Computed properties of Ba2HfZrSi2O10 (P-1)

Ba2HfZrSi2O10 was modelled from CaHfSiO5 (C2/c) by replacing Ca by Ba, then replacing 50% of the Hf by Zr in an ordered pattern. Relaxed with PBEsol (VASP) in place of PBEsol (our DFT code), this cell has proportions that differ by 3%, so its geometry is uncertain.

Method
Structure relaxed by PBEsol in our DFT code. Relaxed separately: the hybrid HSE06 (our DFT code) and the machine-learned potential MACE-MPA-0.

Computing times, on virtual CPUs of a shared AMD EPYC server
Method | k-points | One run
PBEsol (our DFT code) | 5×5×4 | 70 s on 1 CPU
r2SCAN (our DFT code) | 5×5×4 | 54 s on 1 CPU
OFR2 (VASP) | 5×5×4 | not given
N12-SX (VASP) | 3×3×2 | not given
HSE06 (our DFT code) | 3×3×2 | 58 s on 1 CPU
MACE-MPA-0 | n/a | under 1 s on 1 CPU
One run is the wall time to compute the 16-atom cell from scratch, at fixed geometry with those k-points, plus any analysis of its bands, orbitals and charges, which differs between methods. Semilocal runs correct the energies, forces and stresses of HSE06 (our DFT code) for a coarse k-mesh, and a single run's time leaves them out.

The HSE06 k-mesh is coarse, which can put its gap about 0.05 eV off.

Structure
data_Ba2HfZrSi2O10
_symmetry_space_group_name_H-M 'P-1'
_symmetry_Int_Tables_number 2
_cell_length_a 5.83
_cell_length_b 5.875
_cell_length_c 7.542
_cell_angle_alpha 104.3
_cell_angle_beta 103.92
_cell_angle_gamma 106.27
loop_
_atom_site_label
_atom_site_fract_x
_atom_site_fract_y
_atom_site_fract_z
O1 0.0659 0.9288 0.2484
O2 0.8757 0.2937 0.119
O3 0.7017 0.1243 0.382
O4 0.2334 0.3959 0.605
O5 0.3929 0.2323 0.1053
Si1 0.6863 0.3116 0.2506
Ba1 0.3331 0.6652 0.2489
Zr1 0 0 0.5
Hf1 0 0 0

Properties
Property | Method and value
Band gap (eV) | PBEsol gives 4.12, HSE06 gives 5.80
Formation energy (eV/atom) | PBEsol gives −3.203, HSE06 gives −3.256, MACE-MPA-0 gives −3.282
Volume per atom (Å³) | PBEsol gives 14.16, HSE06 gives 14.30, MACE-MPA-0 gives 14.76
Harmonic-mean electron mass (m_e) | PBEsol gives 1.024, HSE06 gives 1.022
Mean electronic permittivity | PBEsol gives 3.80

In PBEsol the valence edge is mainly O p. In VASP, PBEsol gives a volume per atom of 13.56 Å³. Local-orbital vdW-DF in the program SIESTA disagrees on the harmonic-mean electron mass, giving 1.443 m_e.

Stability
At 0 K, PBEsol finds it unstable against strain, though r2SCAN in our DFT code finds no imaginary vibration at the zone centre.